Crystal record: PtCu2O4 (I41/a)

This crystal was modelled from NiCu2O4 (I41/a) by replacing Ni by Pt.

The geometry is from PBEsol (our DFT code, 420 eV cutoff) under symmetry constraints. Values from the machine-learned potential PET-MAD-S 1.6 and r2SCAN (our DFT code) follow a separate relaxation.

Computing times, on virtual CPUs of a shared Intel Xeon (Granite Rapids) server
Method | k-points | One run
PBEsol (our DFT code) | 8×8×8 | 3.4 min on 1 CPU
r2SCAN (our DFT code) | 8×8×8 | 2.6 min on 2 CPUs
PET-MAD-S 1.6 | n/a | under 1 s on 1 CPU
One run is the wall time to compute the 14-atom cell from scratch, at fixed geometry with those k-points, plus any analysis of its bands, orbitals and charges, which differs between methods.

The density of states is a broadened average over interpolated bands, and can be 20% or more from the value at the Fermi level itself.

The crystal is tetragonal (I41/a). Its primitive cell in extended XYZ format, in Å:
14
Lattice="-2.6689 2.6689 5.2318 2.6689 -2.6689 5.2318 2.6689 2.6689 -5.2318" pbc="T T T"
O 1.519 -1.107 5.422
O 1.519 1.562 -2.806
O -1.107 1.15 8.038
O 1.562 1.15 -0.19
O 3.776 1.519 2.806
O 1.107 1.519 5.042
O 1.15 3.776 0.19
O 1.15 1.107 2.426
Pt 0 2.669 2.616
Pt 0 0 0
Cu 0 1.334 6.54
Cu 1.334 0 3.924
Cu 1.334 2.669 -1.308
Cu 2.669 1.334 1.308

Property | PBEsol | PET-MAD-S 1.6 | r2SCAN
Formation energy (eV/atom) | −0.477 | n/a | −0.548
Volume per atom (Å³) | 10.65 | 10.72 | 10.74
Bulk modulus (GPa) | n/a | 129 | n/a
Density of states within 0.4 eV of E_F (states/eV per atom) | 0.56 | n/a | 0.51

It has no band gap in PBEsol, and the states at the Fermi level are mainly O p and Pt d. Local-orbital LDA in the program SIESTA disagrees on the formation energy, giving −0.777 eV/atom.

At 0 K, PET-MAD-S 1.6 finds no imaginary vibration at the zone centre.